W2Re3S6Se4 (Cm)

W2Re3S6Se4 was derived from W2Mo3S6Se4 (Cm; itself made from MoS2 by substitution) by replacing Mo by Re.

Method
Structure relaxed by r2SCAN+D3(BJ) in the program VASP.

Computing times, on virtual CPUs of a shared Intel Xeon server
Method | k-points | One run
r2SCAN+D3(BJ) (VASP) | 9×9×3 | not given
r2SCAN+D3(BJ) (GPAW) | 9×9×3 | 16 min on 8 CPUs
One run is the wall time to compute the 15-atom cell from scratch, at fixed geometry with those k-points, plus any analysis of its bands, orbitals and charges, which differs between methods.

The formation energy's elemental references include the S8 molecule. The density of states is a broadened average over interpolated bands, and can be 20% or more from the value at the Fermi level itself.

Structure
data_W2Re3S6Se4
_symmetry_space_group_name_H-M 'Cm'
_symmetry_Int_Tables_number 8
_cell_length_a 15.738
_cell_length_b 3.168
_cell_length_c 11.366
_cell_angle_alpha 90
_cell_angle_beta 92.74
_cell_angle_gamma 90
loop_
_atom_site_label
_atom_site_fract_x
_atom_site_fract_y
_atom_site_fract_z
S1 0.5863 0 0.5773
S2 0.3771 0 0.9876
S3 0.5489 0 0.1584
S4 0.7839 0 0.1847
S5 0.9476 0 0.349
S6 0.3479 0 0.5393
Se1 0.7671 0 0.7525
Se2 0.9878 0 0.7963
Se3 0.1417 0 0.9538
Se4 0.1775 0 0.3744
Re1 0.9877 0 0.0243
Re2 0.8016 0 0.3942
Re3 0.6129 0 0.7816
W1 0.3999 0 0.1993
W2 0.2021 0 0.5973

Properties
Formation energy (eV/atom): r2SCAN+D3(BJ) gives −0.560
Volume per atom (Å³): r2SCAN+D3(BJ) gives 18.87
Density of states within 0.4 eV of E_F (states/eV per atom): r2SCAN+D3(BJ) gives 0.33

It has no band gap in r2SCAN+D3(BJ), and the states at the Fermi level are mainly Re d.